Relaxed structures: MgCdZnO3

In MgCdZnO3, every O atom was replaced by S, Se or Te. Each began in the structure of MgCdZnO3, and the atoms and the lattice relaxed within its symmetry.

MgCdZnO3 (Cm), relaxed in r2SCAN:
{"group": "Cm", "cell": {"a": 11.095, "b": 3.314, "c": 4.725, "beta": 115.11}, "sites": [["Cd", "2a", 0.3333, 0, 0.3403], ["Mg", "2a", 0.0037, 0, 0.0015], ["O", "2a", 0.0132, 0.5, 0.7848], ["O", "2a", 0.1522, 0, 0.4209], ["O", "2a", 0.3342, 0.5, 0.0378], ["Zn", "2a", 0.1635, 0.5, 0.6647]]}

MgCdZnO3 (Cm), relaxed in r2SCAN+D3(BJ):
{"group": "Cm", "cell": {"a": 11.058, "b": 3.302, "c": 4.707, "beta": 115.09}, "sites": [["Cd", "2a", 0.3333, 0, 0.3407], ["Mg", "2a", 0.0037, 0, 0.0014], ["O", "2a", 0.0133, 0.5, 0.7851], ["O", "2a", 0.152, 0, 0.4207], ["O", "2a", 0.3342, 0.5, 0.0375], ["Zn", "2a", 0.1635, 0.5, 0.6646]]}

MgCdZnO3 (Cm), relaxed in HSE06:
{"group": "Cm", "cell": {"a": 11.106, "b": 3.324, "c": 4.729, "beta": 115.12}, "sites": [["Cd", "2a", 0.3335, 0, 0.3393], ["Mg", "2a", 0.0035, 0, 0.0016], ["O", "2a", 0.0124, 0.5, 0.7838], ["O", "2a", 0.1529, 0, 0.4201], ["O", "2a", 0.3344, 0.5, 0.0404], ["Zn", "2a", 0.1635, 0.5, 0.6648]]}

MgCdZnS3 (Cm), relaxed in PBEsol:
{"group": "Cm", "cell": {"a": 13.158, "b": 3.952, "c": 5.623, "beta": 115.27}, "sites": [["Cd", "2a", 0.3311, 0, 0.3281], ["Mg", "2a", 0.003, 0, 0.004], ["S", "2a", 0.009, 0.5, 0.2624], ["S", "2a", 0.1626, 0, 0.889], ["S", "2a", 0.3285, 0.5, 0.6012], ["Zn", "2a", 0.1657, 0.5, 0.6652]]}

MgCdZnS3 (Cm), relaxed in r2SCAN+D3(BJ):
{"group": "Cm", "cell": {"a": 13.167, "b": 3.952, "c": 5.629, "beta": 115.26}, "sites": [["Cd", "2a", 0.3313, 0, 0.3278], ["Mg", "2a", 0.003, 0, 0.0041], ["S", "2a", 0.0095, 0.5, 0.2601], ["S", "2a", 0.1615, 0, 0.8886], ["S", "2a", 0.3293, 0.5, 0.6043], ["Zn", "2a", 0.1655, 0.5, 0.665]]}

MgCdZnS3 (Cm), relaxed in HSE06:
{"group": "Cm", "cell": {"a": 13.267, "b": 3.989, "c": 5.667, "beta": 115.26}, "sites": [["Cd", "2a", 0.3316, 0, 0.3292], ["Mg", "2a", 0.0029, 0, 0.004], ["S", "2a", 0.0086, 0.5, 0.2584], ["S", "2a", 0.1618, 0, 0.8908], ["S", "2a", 0.3297, 0.5, 0.603], ["Zn", "2a", 0.1654, 0.5, 0.6646]]}

MgCdZnSe3 (Cm), relaxed in PBEsol:
{"group": "Cm", "cell": {"a": 13.797, "b": 4.147, "c": 5.898, "beta": 115.27}, "sites": [["Cd", "2a", 0.1691, 0.5, 0.6717], ["Mg", "2a", 0.4971, 0.5, 0.9958], ["Se", "2a", 0.1715, 0, 0.4016], ["Se", "2a", 0.3366, 0.5, 0.1095], ["Se", "2a", 0.4918, 0, 0.7368], ["Zn", "2a", 0.334, 0, 0.3346]]}

MgCdZnSe3 (Cm), relaxed in r2SCAN+D3(BJ):
{"group": "Cm", "cell": {"a": 13.795, "b": 4.144, "c": 5.898, "beta": 115.26}, "sites": [["Cd", "2a", 0.1689, 0.5, 0.6719], ["Mg", "2a", 0.4971, 0.5, 0.9957], ["Se", "2a", 0.1707, 0, 0.3987], ["Se", "2a", 0.3377, 0.5, 0.1097], ["Se", "2a", 0.4913, 0, 0.7392], ["Zn", "2a", 0.3342, 0, 0.3348]]}

MgCdZnSe3 (Cm), relaxed in HSE06:
{"group": "Cm", "cell": {"a": 13.911, "b": 4.184, "c": 5.944, "beta": 115.27}, "sites": [["Cd", "2a", 0.3314, 0, 0.3293], ["Mg", "2a", 0.0027, 0, 0.004], ["Se", "2a", 0.0079, 0.5, 0.2595], ["Se", "2a", 0.1627, 0, 0.8923], ["Se", "2a", 0.3295, 0.5, 0.6], ["Zn", "2a", 0.1657, 0.5, 0.6649]]}

MgCdZnTe3 (Cm), relaxed in r2SCAN+D3(BJ):
{"group": "Cm", "cell": {"a": 14.87, "b": 4.467, "c": 6.361, "beta": 115.28}, "sites": [["Cd", "2a", 0.1691, 0.5, 0.6716], ["Mg", "2a", 0.4976, 0.5, 0.9967], ["Te", "2a", 0.1717, 0, 0.4053], ["Te", "2a", 0.3356, 0.5, 0.1069], ["Te", "2a", 0.4925, 0, 0.7357], ["Zn", "2a", 0.3335, 0, 0.3338]]}
